Relaxed structures: BaO

In BaO, every Ba atom was replaced by Ca or Sr. Each began in the structure of BaO, and the atoms and the lattice relaxed within its symmetry.

BaO (F-43m), relaxed in r2SCAN (VASP):
{"group": "F-43m", "cell": {"a": 5.923}, "sites": [["Ba", "4a", 0, 0, 0], ["O", "4c", 0.25, 0.25, 0.25]]}

BaO (F-43m), relaxed in WC (Quantum ESPRESSO):
{"group": "F-43m", "cell": {"a": 5.892}, "sites": [["Ba", "4a", 0, 0, 0], ["O", "4c", 0.25, 0.25, 0.25]]}

BaO (F-43m), relaxed in mBEEF (VASP):
{"group": "F-43m", "cell": {"a": 5.911}, "sites": [["Ba", "4a", 0, 0, 0], ["O", "4c", 0.25, 0.25, 0.25]]}

CaO (F-43m), relaxed in r2SCAN (VASP):
{"group": "F-43m", "cell": {"a": 5.232}, "sites": [["Ca", "4a", 0, 0, 0], ["O", "4c", 0.25, 0.25, 0.25]]}

CaO (F-43m), relaxed in PBEsol (VASP):
{"group": "F-43m", "cell": {"a": 5.19}, "sites": [["Ca", "4a", 0, 0, 0], ["O", "4c", 0.25, 0.25, 0.25]]}

CaO (F-43m), relaxed in WC (Quantum ESPRESSO):
{"group": "F-43m", "cell": {"a": 5.178}, "sites": [["Ca", "4a", 0, 0, 0], ["O", "4c", 0.25, 0.25, 0.25]]}

CaO (F-43m), relaxed in mBEEF (VASP):
{"group": "F-43m", "cell": {"a": 5.28}, "sites": [["Ca", "4a", 0, 0, 0], ["O", "4c", 0.25, 0.25, 0.25]]}

SrO (F-43m), relaxed in WC (Quantum ESPRESSO):
{"group": "F-43m", "cell": {"a": 5.538}, "sites": [["O", "4c", 0.25, 0.25, 0.25], ["Sr", "4a", 0, 0, 0]]}

SrO (F-43m), relaxed in mBEEF (VASP):
{"group": "F-43m", "cell": {"a": 5.611}, "sites": [["O", "4c", 0.25, 0.25, 0.25], ["Sr", "4a", 0, 0, 0]]}

SrO (F-43m), held on the lattice of BaO, relaxed in r2SCAN (VASP):
{"group": "F-43m", "cell": {"a": 5.923}, "sites": [["O", "4c", 0.25, 0.25, 0.25], ["Sr", "4a", 0, 0, 0]]}

SrO (F-43m), held on the lattice of BaO, relaxed in PBEsol (VASP):
{"group": "F-43m", "cell": {"a": 5.86}, "sites": [["O", "4c", 0.25, 0.25, 0.25], ["Sr", "4a", 0, 0, 0]]}

SrO (F-43m), held on the lattice of BaO, relaxed in WC (Quantum ESPRESSO):
{"group": "F-43m", "cell": {"a": 5.892}, "sites": [["O", "4c", 0.25, 0.25, 0.25], ["Sr", "4a", 0, 0, 0]]}

SrO (F-43m), held on the lattice of BaO, relaxed in mBEEF (VASP):
{"group": "F-43m", "cell": {"a": 5.911}, "sites": [["O", "4c", 0.25, 0.25, 0.25], ["Sr", "4a", 0, 0, 0]]}
